Relaxed structures: TaNO

In TaNO, a fraction x of the Ta atoms was replaced by Nb. Every composition used one cell of 12 atoms with 4 of these sites, and the atoms and the lattice relaxed.

TaNO (P21/c), relaxed in optB86b-vdW (VASP):
{"group": "P2_1/c", "cell": {"a": 4.98, "b": 5.051, "c": 5.203, "beta": 99.59}, "sites": [["N", "4e", 0.0589, 0.7438, 0.5193], ["O", "4e", 0.4367, 0.1726, 0.6545], ["Ta", "4e", 0.2061, 0.0453, 0.2843]]}

Ta3NbN4O4 (P1), relaxed in r2SCAN (our DFT code):
12
Lattice="4.9739 0.0042 -0.0041 0.0043 5.0367 -0.0027 -0.8663 -0.0035 5.1155" pbc="T T T"
N 0.256 3.809 0.108
O 2.048 1.648 0.778
Ta 3.759 2.749 1.103
Nb 0.777 0.23 1.439
O 2.501 4.156 1.779
N 4.284 1.284 2.441
N -0.173 3.737 2.668
O 1.619 0.885 3.345
Ta 3.327 4.805 3.656
Ta 0.362 2.282 4.006
O 2.062 3.403 4.335
N 3.85 1.237 4.994

TaNb3N4O4 (P1), relaxed in r2SCAN (our DFT code):
12
Lattice="4.979 0.0045 -0.0057 0.0046 5.0392 -0.0028 -0.8688 -0.0036 5.1203" pbc="T T T"
N 0.255 3.814 0.121
O 2.06 1.63 0.778
Ta 3.752 2.762 1.104
Nb 0.789 0.243 1.438
O 2.493 4.14 1.782
N 4.289 1.285 2.428
N -0.181 3.744 2.678
O 1.618 0.887 3.336
Nb 3.336 4.804 3.674
Nb 0.356 2.28 3.993
O 2.063 3.406 4.35
N 3.858 1.245 4.989

NbNO (P21/c), relaxed in optB86b-vdW (VASP):
{"group": "P2_1/c", "cell": {"a": 5.015, "b": 5.082, "c": 5.239, "beta": 99.7}, "sites": [["N", "4e", 0.0597, 0.745, 0.5223], ["Nb", "4e", 0.2059, 0.0482, 0.2808], ["O", "4e", 0.4372, 0.1748, 0.6526]]}
